Computed properties of Y5SiSe4 (I4/m)

Y5SiSe4 was modelled from La5CSe4 (I4) by replacing La by Y, then replacing C by Si.

r2SCAN: meta-GGA DFT (our DFT code), gave the structure
PBEsol: plane-wave DFT (our DFT code), relaxed for itself
MACE-MPA-0: machine-learned potential, relaxed for itself

Computing times, on virtual CPUs of a shared AMD EPYC server
Method | k-points | One run
r2SCAN (our DFT code) | 6×6×6 | 46 s on 1 CPU
r2SCAN (VASP) | 6×6×6 | not given
PBEsol (our DFT code) | 6×6×6 | 33 s on 1 CPU
TASK (VASP) | 6×6×6 | not given
r2SCAN+D3(BJ)-ATM (our DFT code) | 6×6×6 | 40 s on 1 CPU
HSE06 (our DFT code) | 6×6×6 | 1.8 min on 8 CPUs
MACE-MPA-0 | n/a | under 1 s on 1 CPU
One run is the wall time to compute the 10-atom cell from scratch, at fixed geometry with those k-points, plus any analysis of its bands, orbitals and charges, which differs between methods.

The density of states is a broadened average over interpolated bands, and can be 20% or more from the value at the Fermi level itself.

The crystal is tetragonal (I4/m). Its primitive cell in JSON:
{"lattice_angstrom": [[-4.5885, 4.5885, 2.882], [4.5885, -4.5885, 2.882], [4.5885, 4.5885, -2.882]], "species": ["Si", "Se", "Se", "Se", "Se", "Y", "Y", "Y", "Y", "Y"], "fractional": [[0.5275, 0.5275, 0.0], [0.1245, 0.3305, 0.3999], [0.7246, 0.1245, 0.794], [0.9306, 0.7246, 0.6001], [0.3305, 0.9306, 0.206], [0.0275, 0.0275, 0.0], [0.6237, 0.8151, 0.3838], [0.2399, 0.6237, 0.8086], [0.4313, 0.2399, 0.6162], [0.8151, 0.4313, 0.1914]]}

Property | r2SCAN | PBEsol | MACE-MPA-0
Formation energy (eV/atom) | −1.897 | −1.723 | −1.658
Volume per atom (Å³) | 24.27 | 23.32 | 24.31
Bulk modulus (GPa) | n/a | 82 | 71
Density of states at E_F (states/eV per atom) | 0.42 | 0.42 | n/a
Shear modulus (GPa) | n/a | 47 | 43
Debye temperature from elasticity (K) | n/a | 336 | 322

It has no band gap in r2SCAN, and the states at the Fermi level are mainly Y d. It has none in HSE06 either.

At 0 K, PBEsol finds no imaginary vibration at the zone centre.